Ru2PbSi (P4/mmm)

Ru2PbSi was modelled from Ru2GeSi (P4/mmm; itself made from CoSi by substitution) by replacing Ge by Pb.

Method
Structure relaxed by PBE in the program VASP. Relaxed separately: the machine-learned potential SevenNet-0.

Computing times, on virtual CPUs of a shared server
Method | k-points | One run
PBE (VASP) | 12×12×6 | 54 s on 1 CPU
LAK (VASP) | 12×12×6 | 2.6 min on 1 CPU
SevenNet-0 | n/a | under 1 s on 1 CPU
One run is the wall time to compute the 4-atom cell from scratch, at fixed geometry with those k-points, plus any analysis of its bands, orbitals and charges, which differs between methods.

The plasma energy is the unscreened one, from the bands' slopes on the Fermi surface, which was sampled on a fine grid of its own, and not on the k-mesh. It is not the plasmon's energy, which is shifted by transitions between bands. Among metals that have been measured, Drude fits to optical data mostly come within 10% of such values for simple and noble metals. They are up to about 40% lower for transition metals and their compounds, and lower still for strongly correlated ones. The mean over directions is a root mean square. Spin-orbit coupling can matter with Pb: in tests on metals with 5d elements, it lowered the plasma energy by 5% typically and 17% at most. The product ρλ of resistivity and mean free path follows from the Fermi surface alone, which was sampled on a fine grid of its own, and not on the k-mesh. It assumes one mean free path λ for all electrons, and gives neither ρ nor λ by itself. The smaller it is, the less resistivity a thin film's or wire's surfaces add. As a guide to real films it is rough: among metals that have been measured, fits to resistivity against thickness match it for some, and are larger for most, at times tenfold. The mean over directions is a harmonic one, and can be far from the value in any one direction: here the values in the basal plane and along c differ by a factor of up to 1.7. Spin-orbit coupling can matter with Pb: in tests on W and Pt, it raised ρλ by 10 to 25%.

Structure
The crystal is tetragonal (P4/mmm). Its primitive cell in POSCAR format:
Ru2PbSi
1.0
3.046 0 0
0 3.046 0
0 0 6.7986
Si Pb Ru
1 1 2
Direct
0.5 0.5 0
0.5 0.5 0.5
0 0 0.7971
0 0 0.2029

Properties
Property | Method and value
Formation energy (eV/atom) | PBE gives 0.007, SevenNet-0 gives −0.128
Volume per atom (Å³) | PBE gives 15.77, SevenNet-0 gives 15.84
Drude plasma energy (mean over directions), in eV | PBE gives 4.65
Resistivity times mean free path, ρλ (mean over directions), in 10⁻¹⁶ Ω m² | PBE gives 13.8

It has no band gap in PBE, and the states at the Fermi level are mainly Ru d.

Stability
At 0 K, PBE finds no imaginary vibration at the zone centre, though SevenNet-0 finds it unstable, with imaginary vibration in a supercell of 64 atoms (down to 37i cm⁻¹).